Ti17O47 (P2/m)

Ti17O47 was modelled from W17O47 (P2/m) by replacing W by Ti.

How was it computed?
We optimised the atoms and lattice with plane-wave PBEsol in our DFT code, keeping the symmetry. We then ran r2SCAN (VASP) on the result.

Computing times, on virtual CPUs of a shared AMD EPYC server
Method | k-points | One run
PBEsol (our DFT code) | 3×9×2 | 2.1 min on 6 CPUs
r2SCAN (VASP) | 3×9×2 | not given
MS-B86bl (VASP) | 3×9×2 | not given
HSE06 (our DFT code) | 2×5×1 | 9.5 min on 12 CPUs
One run is the wall time to compute the 64-atom cell from scratch, at fixed geometry with those k-points, plus any analysis of its bands, orbitals and charges, which differs between methods.

The density of states is a broadened average over interpolated bands, and can be 20% or more from the value at the Fermi level itself. The spins were started parallel, and another order may lie lower.

Where are the atoms?
The crystal is monoclinic (P2/m). Its primitive cell in extended XYZ format, in Å:
64
Lattice="12.3126 0 -0.1792 0 3.7976 0 -4.218 0 18.316" pbc="T T T"
O -1.142 1.899 6.564
O 9.236 1.899 11.573
O 1.648 1.899 4.308
O 6.446 1.899 13.829
O 5.08 1.899 5.409
O 3.014 1.899 12.728
O 2.987 1.899 0.783
O 5.107 1.899 17.354
O 6.6 1.899 1.933
O 1.494 1.899 16.203
O 7.819 1.899 8.124
O 0.276 1.899 10.013
O 8.298 1.899 4.921
O -0.203 1.899 13.216
O 10.615 1.899 2.659
O -2.52 1.899 15.478
O 4.047 1.899 9.068
O -0.568 0 8.385
O 8.662 0 9.752
O 2.128 0 9.305
O 5.966 0 8.831
O 4.333 0 7.184
O 3.762 0 10.953
O 3.452 0 4.615
O 4.642 0 13.521
O 0.541 0 5.738
O 7.554 0 12.399
O 6.375 0 3.938
O 1.72 0 14.199
O 6.876 0 6.322
O 1.219 0 11.815
O 9.228 0 6.787
O -1.134 0 11.35
O 10.258 0 4.579
O -2.164 0 13.558
O 8.544 0 2.828
O -0.45 0 15.309
O 4.857 0 1.505
O 3.237 0 16.632
O 7.726 0 0.397
O 0.368 0 17.739
O 0.079 0 3.012
O 8.015 0 15.124
O 2.064 0 2.275
O 6.031 0 15.862
O -2.273 0 17.437
O 10.367 0 0.7
Ti -1.141 0 6.587
Ti 9.235 0 11.55
Ti 1.609 0 4.217
Ti 6.486 0 13.92
Ti 5.126 0 5.418
Ti 2.968 0 12.719
Ti 3.051 0 0.581
Ti 5.044 0 17.556
Ti 6.733 0 2.091
Ti 1.361 0 16.046
Ti 7.797 0 8.104
Ti 0.297 0 10.033
Ti 8.271 0 4.898
Ti -0.177 0 13.239
Ti 10.439 0 2.56
Ti -2.344 0 15.577
Ti 4.047 0 9.068

What does the calculation predict?
Property | PBEsol | r2SCAN
Formation energy (eV/atom) | −1.966 | n/a
Spin moment per atom (μB) | 0.41 | 0.41
Volume per atom (Å³) | 13.34 | n/a
Density of states within 0.4 eV of E_F (states/eV per atom) | 0.49 | 0.34

It has no band gap in PBEsol, and the states at the Fermi level are mainly O p. LDA in the program VASP disagrees on the density of states within 0.4 eV of E_F, giving 0.98 states/eV per atom. Local-orbital PBEsol in the program CP2K has no result, as it didn't converge within the allowed steps. The machine-learned potential MACE-MPA-0 has no result, as its relaxation didn't settle in 90 steps.